Relaxed structures: SrAuCuSi2

In SrAuCuSi2, every Cu atom was replaced by Li, Pd or Pt. Each began in the structure of SrAuCuSi2, and the atoms and the lattice relaxed within its symmetry.

SrAuCuSi2 (I-4m2), relaxed in WC (GPAW):
{"group": "I-4m2", "cell": {"a": 4.267, "c": 10.086}, "sites": [["Au", "2d", 0, 0.5, 0.75], ["Cu", "2c", 0, 0.5, 0.25], ["Si", "4e", 0, 0, 0.3811], ["Sr", "2a", 0, 0, 0]]}

SrAuCuSi2 (I-4m2), relaxed in TM (VASP):
{"group": "I-4m2", "cell": {"a": 4.231, "c": 10.102}, "sites": [["Au", "2d", 0, 0.5, 0.75], ["Cu", "2c", 0, 0.5, 0.25], ["Si", "4e", 0, 0, 0.382], ["Sr", "2a", 0, 0, 0]]}

SrAuCuSi2 (I-4m2), relaxed in HSE12s+SOC (our DFT code):
{"group": "I-4m2", "cell": {"a": 4.291, "c": 10.127}, "sites": [["Au", "2d", 0, 0.5, 0.75], ["Cu", "2c", 0, 0.5, 0.25], ["Si", "4e", 0, 0, 0.3827], ["Sr", "2a", 0, 0, 0]]}

SrAuCuSi2 (I-4m2), relaxed in HSE06 (our DFT code):
{"group": "I-4m2", "cell": {"a": 4.295, "c": 10.126}, "sites": [["Au", "2d", 0, 0.5, 0.75], ["Cu", "2c", 0, 0.5, 0.25], ["Si", "4e", 0, 0, 0.3825], ["Sr", "2a", 0, 0, 0]]}

SrAuLiSi2 (I-4m2), relaxed in PBEsol (our DFT code):
{"group": "I-4m2", "cell": {"a": 4.258, "c": 10.406}, "sites": [["Au", "2d", 0, 0.5, 0.75], ["Li", "2c", 0, 0.5, 0.25], ["Si", "4e", 0, 0, 0.3874], ["Sr", "2a", 0, 0, 0]]}

SrAuLiSi2 (I-4m2), relaxed in WC (GPAW):
{"group": "I-4m2", "cell": {"a": 4.28, "c": 10.448}, "sites": [["Au", "2d", 0, 0.5, 0.75], ["Li", "2c", 0, 0.5, 0.25], ["Si", "4e", 0, 0, 0.388], ["Sr", "2a", 0, 0, 0]]}

SrAuLiSi2 (I-4m2), relaxed in TM (VASP):
{"group": "I-4m2", "cell": {"a": 4.261, "c": 10.396}, "sites": [["Au", "2d", 0, 0.5, 0.75], ["Li", "2c", 0, 0.5, 0.25], ["Si", "4e", 0, 0, 0.3877], ["Sr", "2a", 0, 0, 0]]}

SrAuLiSi2 (I-4m2), relaxed in r2SCAN+SOC (our DFT code):
{"group": "I-4m2", "cell": {"a": 4.302, "c": 10.43}, "sites": [["Au", "2d", 0, 0.5, 0.75], ["Li", "2c", 0, 0.5, 0.25], ["Si", "4e", 0, 0, 0.3876], ["Sr", "2a", 0, 0, 0]]}

SrAuLiSi2 (I-4m2), relaxed in HSE12s+SOC (our DFT code):
{"group": "I-4m2", "cell": {"a": 4.301, "c": 10.44}, "sites": [["Au", "2d", 0, 0.5, 0.75], ["Li", "2c", 0, 0.5, 0.25], ["Si", "4e", 0, 0, 0.3887], ["Sr", "2a", 0, 0, 0]]}

SrAuLiSi2 (I-4m2), relaxed in HSE06 (our DFT code):
{"group": "I-4m2", "cell": {"a": 4.304, "c": 10.478}, "sites": [["Au", "2d", 0, 0.5, 0.75], ["Li", "2c", 0, 0.5, 0.25], ["Si", "4e", 0, 0, 0.3891], ["Sr", "2a", 0, 0, 0]]}

SrAuPdSi2 (I-4m2), relaxed in WC (GPAW):
{"group": "I-4m2", "cell": {"a": 4.356, "c": 9.961}, "sites": [["Au", "2d", 0, 0.5, 0.75], ["Pd", "2c", 0, 0.5, 0.25], ["Si", "4e", 0, 0, 0.3786], ["Sr", "2a", 0, 0, 0]]}

SrAuPdSi2 (I-4m2), relaxed in TM (VASP):
{"group": "I-4m2", "cell": {"a": 4.321, "c": 9.996}, "sites": [["Au", "2d", 0, 0.5, 0.75], ["Pd", "2c", 0, 0.5, 0.25], ["Si", "4e", 0, 0, 0.3803], ["Sr", "2a", 0, 0, 0]]}

SrAuPdSi2 (I-4m2), relaxed in HSE12s+SOC (our DFT code):
{"group": "I-4m2", "cell": {"a": 4.384, "c": 9.893}, "sites": [["Au", "2d", 0, 0.5, 0.75], ["Pd", "2c", 0, 0.5, 0.25], ["Si", "4e", 0, 0, 0.3782], ["Sr", "2a", 0, 0, 0]]}

SrAuPtSi2 (I-4m2), relaxed in PBEsol (our DFT code):
{"group": "I-4m2", "cell": {"a": 4.34, "c": 9.94}, "sites": [["Au", "2d", 0, 0.5, 0.75], ["Pt", "2c", 0, 0.5, 0.25], ["Si", "4e", 0, 0, 0.3769], ["Sr", "2a", 0, 0, 0]]}

SrAuPtSi2 (I-4m2), relaxed in WC (GPAW):
{"group": "I-4m2", "cell": {"a": 4.366, "c": 9.946}, "sites": [["Au", "2d", 0, 0.5, 0.75], ["Pt", "2c", 0, 0.5, 0.25], ["Si", "4e", 0, 0, 0.377], ["Sr", "2a", 0, 0, 0]]}

SrAuPtSi2 (I-4m2), relaxed in TM (VASP):
{"group": "I-4m2", "cell": {"a": 4.325, "c": 9.974}, "sites": [["Au", "2d", 0, 0.5, 0.75], ["Pt", "2c", 0, 0.5, 0.25], ["Si", "4e", 0, 0, 0.3786], ["Sr", "2a", 0, 0, 0]]}

SrAuPtSi2 (I-4m2), relaxed in r2SCAN+SOC (our DFT code):
{"group": "I-4m2", "cell": {"a": 4.367, "c": 9.984}, "sites": [["Au", "2d", 0, 0.5, 0.75], ["Pt", "2c", 0, 0.5, 0.25], ["Si", "4e", 0, 0, 0.3761], ["Sr", "2a", 0, 0, 0]]}

SrAuPtSi2 (I-4m2), relaxed in HSE12s+SOC (our DFT code):
{"group": "I-4m2", "cell": {"a": 4.365, "c": 9.951}, "sites": [["Au", "2d", 0, 0.5, 0.75], ["Pt", "2c", 0, 0.5, 0.25], ["Si", "4e", 0, 0, 0.3759], ["Sr", "2a", 0, 0, 0]]}

SrAuPtSi2 (I-4m2), relaxed in HSE06 (our DFT code):
{"group": "I-4m2", "cell": {"a": 4.377, "c": 9.962}, "sites": [["Au", "2d", 0, 0.5, 0.75], ["Pt", "2c", 0, 0.5, 0.25], ["Si", "4e", 0, 0, 0.3759], ["Sr", "2a", 0, 0, 0]]}

SrAuPtSi2 (I-4m2), held on the lattice of SrAuCuSi2, relaxed in r2SCAN (our DFT code):
{"group": "I-4m2", "cell": {"a": 4.283, "c": 10.119}, "sites": [["Au", "2d", 0, 0.5, 0.75], ["Pt", "2c", 0, 0.5, 0.25], ["Si", "4e", 0, 0, 0.379], ["Sr", "2a", 0, 0, 0]]}

SrAuPtSi2 (I-4m2), held on the lattice of SrAuCuSi2, relaxed in PBEsol (our DFT code):
{"group": "I-4m2", "cell": {"a": 4.242, "c": 10.068}, "sites": [["Au", "2d", 0, 0.5, 0.75], ["Pt", "2c", 0, 0.5, 0.25], ["Si", "4e", 0, 0, 0.3799], ["Sr", "2a", 0, 0, 0]]}

SrAuPtSi2 (I-4m2), held on the lattice of SrAuCuSi2, relaxed in WC (GPAW):
{"group": "I-4m2", "cell": {"a": 4.267, "c": 10.086}, "sites": [["Au", "2d", 0, 0.5, 0.75], ["Pt", "2c", 0, 0.5, 0.25], ["Si", "4e", 0, 0, 0.3799], ["Sr", "2a", 0, 0, 0]]}

SrAuPtSi2 (I-4m2), held on the lattice of SrAuCuSi2, relaxed in TM (VASP):
{"group": "I-4m2", "cell": {"a": 4.232, "c": 10.101}, "sites": [["Au", "2d", 0, 0.5, 0.75], ["Pt", "2c", 0, 0.5, 0.25], ["Si", "4e", 0, 0, 0.3814], ["Sr", "2a", 0, 0, 0]]}

SrAuPtSi2 (I-4m2), held on the lattice of SrAuCuSi2, relaxed in r2SCAN+SOC (our DFT code):
{"group": "I-4m2", "cell": {"a": 4.277, "c": 10.11}, "sites": [["Au", "2d", 0, 0.5, 0.75], ["Pt", "2c", 0, 0.5, 0.25], ["Si", "4e", 0, 0, 0.3787], ["Sr", "2a", 0, 0, 0]]}

SrAuPtSi2 (I-4m2), held on the lattice of SrAuCuSi2, relaxed in HSE12s+SOC (our DFT code):
{"group": "I-4m2", "cell": {"a": 4.291, "c": 10.127}, "sites": [["Au", "2d", 0, 0.5, 0.75], ["Pt", "2c", 0, 0.5, 0.25], ["Si", "4e", 0, 0, 0.3778], ["Sr", "2a", 0, 0, 0]]}

SrAuPtSi2 (I-4m2), held on the lattice of SrAuCuSi2, relaxed in HSE06 (our DFT code):
{"group": "I-4m2", "cell": {"a": 4.295, "c": 10.125}, "sites": [["Au", "2d", 0, 0.5, 0.75], ["Pt", "2c", 0, 0.5, 0.25], ["Si", "4e", 0, 0, 0.3779], ["Sr", "2a", 0, 0, 0]]}
